Tetragonal Ti5MnBi2 from first principles

The starting structure is that of Ti3Sb (I4/mcm), with the Ti on one of its sites replaced by Mn, and Sb replaced by Bi.

VASP relaxed the atoms and the lattice in PBE, with PBE PAW potentials (Ti_pv, Mn_pv, Bi), a 520 eV cutoff, Gaussian smearing of 0.1 eV and 5×5×5 k-points along the computed cell's own vectors. The spins are collinear and spin–orbit coupling is left out, so no moment has an orbital part. An atom's moment is the part within a sphere round it, so the atoms' moments needn't add up to the cell's.

Computing times, on virtual CPUs of a shared server
Method | k-points | Work | Runs | Total CPU time
PBE (VASP) | 5×5×5 | 1 cell of 16 atoms, relaxed | 3 | 93 min
A total includes any relaxation, mostly from another method's geometry, and further runs for band edges, spin states, other properties or references, whose cells and meshes can differ.

The PBE formation energy is against the pure elements, each relaxed by the same method, and has no fitted corrections. In a test on known compounds, such values lay typically 0.05 eV per atom from measured enthalpies, and over 0.18 in one case of ten. It doesn't show whether the crystal is stable against other compounds.

The crystal is tetragonal, I4/mcm (No. 140), with a = 10.669 Å, c = 5.312 Å. These and the sites are of the conventional cell, and the computed one has 16 atoms.

Element | Site | Position | Spin moment in PBE (μB)
Ti | 16k | 0.0636, 0.1919, 0 | 0.00
Ti | 4b | 0, 1/2, 1/4 | 0.00
Mn | 4a | 0, 0, 1/4 | 0.00
Bi | 8h | 0.3341, 0.1659, 0 | 0.00

Property | Method and value
Net spin moment of the 16-atom cell | PBE gives 0.01 μB
Formation energy | PBE gives −0.176 eV/atom
Volume | PBE gives 18.90 Å³ per atom

In PBE the state given has no atom with a moment of 0.1 μB or more, and no gap or one of under 0.1 eV. Its spins started with sizes of 4 μB on Mn. The crystal was first relaxed from a start with parallel spins, and one other pattern of signs was then tried at that geometry. That ended with much the same moments as the first. An order that wasn't tried may lie lower. The relaxation kept the symmetry of the atoms and their starting spins. Any distortions of under 0.02 Å were then averaged out.